Relaxed structures: Ir2Co4Pt

In Ir2Co4Pt, a fraction x of the Pt atoms was replaced by Ni. Every composition used one cell of 14 atoms with 2 of these sites, and the atoms and the lattice relaxed.

Ir2Co4Pt (C2), spin-polarized, relaxed in r2SCAN (VASP):
{"group": "C2", "cell": {"a": 4.492, "b": 18.603, "c": 2.688, "beta": 126.74}, "sites": [["Co", "2a", 0, 0.4282, 0], ["Co", "2a", 0, 0.5699, 0], ["Co", "2a", 0, 0.7118, 0], ["Co", "2a", 0, 0.8617, 0], ["Ir", "2a", 0, 0.1419, 0], ["Ir", "2a", 0, 0.9975, 0], ["Pt", "2a", 0, 0.289, 0]]}

Ir2Co4Pt (started in C2), spin-polarized, relaxed in PBEsol (VASP) (doubtful: it relaxed to a cell whose proportions differ from the given one's by over 8%):
{"group": "Imm2", "cell": {"a": 2.615, "b": 3.56, "c": 18.19}, "sites": [["Co", "2a", 0, 0, 0.1386], ["Co", "2a", 0, 0, 0.289], ["Co", "2a", 0, 0, 0.43], ["Co", "2a", 0, 0, 0.5712], ["Ir", "2a", 0, 0, 0.0016], ["Ir", "2a", 0, 0, 0.8583], ["Pt", "2a", 0, 0, 0.7113]]}

Ir4Co8NiPt (C2), spin-polarized, relaxed in PBEsol (VASP) (doubtful: it relaxed to a cell whose proportions differ from the given one's by over 8%):
{"group": "C2", "cell": {"a": 4.397, "b": 17.946, "c": 4.396, "beta": 107.99}, "sites": [["Co", "2a", 0, 0.1415, 0], ["Co", "2a", 0, 0.2856, 0], ["Co", "2a", 0, 0.4297, 0], ["Co", "2a", 0, 0.5747, 0], ["Co", "2b", 0, 0.0718, 0.5], ["Co", "2b", 0, 0.6422, 0.5], ["Co", "2b", 0, 0.7857, 0.5], ["Co", "2b", 0, 0.9294, 0.5], ["Ir", "2a", 0, 0.0016, 0], ["Ir", "2a", 0, 0.8547, 0], ["Ir", "2b", 0, 0.3577, 0.5], ["Ir", "2b", 0, 0.5028, 0.5], ["Ni", "2a", 0, 0.7115, 0], ["Pt", "2b", 0, 0.2111, 0.5]]}

Ir2Co4Ni (Imm2), spin-polarized, relaxed in r2SCAN (VASP):
{"group": "Imm2", "cell": {"a": 2.633, "b": 3.55, "c": 18.11}, "sites": [["Co", "2a", 0, 0, 0.1451], ["Co", "2a", 0, 0, 0.2805], ["Co", "2a", 0, 0, 0.4291], ["Co", "2a", 0, 0, 0.5772], ["Ir", "2a", 0, 0, 0.0038], ["Ir", "2a", 0, 0, 0.8528], ["Ni", "2a", 0, 0, 0.7115]]}

Ir2Co4Ni (Imm2), spin-polarized, relaxed in PBEsol (VASP) (doubtful: it relaxed to a cell whose proportions differ from the given one's by over 8%):
{"group": "Imm2", "cell": {"a": 2.569, "b": 3.53, "c": 17.685}, "sites": [["Co", "2a", 0, 0, 0.1456], ["Co", "2a", 0, 0, 0.2818], ["Co", "2a", 0, 0, 0.4289], ["Co", "2a", 0, 0, 0.5758], ["Ir", "2a", 0, 0, 0.0029], ["Ir", "2a", 0, 0, 0.8537], ["Ni", "2a", 0, 0, 0.7113]]}
